Crystal record: HfNb2N3 (P2/m)

The starting structure is that of NbN (Fm-3m), with 1/3 of the Nb replaced by Hf in one ordered arrangement.

Method
VASP relaxed the cell in r2SCAN, with PBE PAW potentials (N, Nb_sv, Hf_pv), a 520 eV cutoff, Gaussian smearing of 0.1 eV. A copy was also relaxed with PBE (VASP) and the machine-learned potential PET-OMat-S.

Computing times, on virtual CPUs of a shared server
Method | k-points | One run
r2SCAN (VASP) | 6×10×4 | not given
r2SCAN (GPAW) | 6×10×4 | 16 min on 8 CPUs
PBE (VASP) | 6×10×4 | not given
revTPSS (VASP) | 6×10×4 | not given
PET-OMat-S | n/a | under 1 s on 1 CPU
One run is the wall time to compute the 12-atom cell from scratch, at fixed geometry with those k-points, plus any analysis of its bands, orbitals and charges, which differs between methods.

A machine-learned potential finds that this structure, once disturbed, distorts and gains at least 33 meV per atom. The density of states is a broadened average over interpolated bands, and can be 20% or more from the value at the Fermi level itself.

Properties
Formation energy (eV/atom): r2SCAN gives −1.449, PBE gives −1.261, PET-OMat-S gives −1.228
Volume per atom (Å³): r2SCAN gives 11.00, PBE gives 11.09, PET-OMat-S gives 11.27
Bulk modulus (GPa): PET-OMat-S gives 267
Density of states within 0.4 eV of E_F (states/eV per atom): r2SCAN gives 0.39, PBE gives 0.42

It has no band gap in r2SCAN, and the states at the Fermi level are mainly Nb d.

Stability
At 0 K, PET-OMat-S finds it unstable, with imaginary vibration at the zone centre (down to 152i cm⁻¹).

Structure
Monoclinic, P2/m (No. 10), with a = 5.482 Å, b = 3.138 Å, c = 7.677 Å, β = 90.1°
N 2m (0.825, 0, 0.168), 1g (1/2, 0, 1/2), 2n (0.343, 1/2, 0.164), 1f (0, 1/2, 1/2)
Nb 1d (1/2, 0, 0), 2m (0.168, 0, 0.322), 1b (0, 1/2, 0)
Hf 2n (0.327, 1/2, 0.663)